Relaxed structures: Hf2TiNbN4

In Hf2TiNbN4, every Hf atom was replaced by Zr or Mo. Each began in the structure of Hf2TiNbN4, and the atoms and the lattice relaxed within its symmetry.

Mo2TiNbN4 (Pmmm), held on the lattice of Hf2TiNbN4, relaxed in PBEsol (VASP):
{"group": "Pmmm", "cell": {"a": 3.104, "b": 4.402, "c": 6.245}, "sites": [["Mo", "2q", 0, 0, 0.2444], ["N", "1b", 0.5, 0, 0], ["N", "1d", 0.5, 0, 0.5], ["N", "2r", 0, 0.5, 0.2409], ["Nb", "1h", 0.5, 0.5, 0.5], ["Ti", "1f", 0.5, 0.5, 0]]}
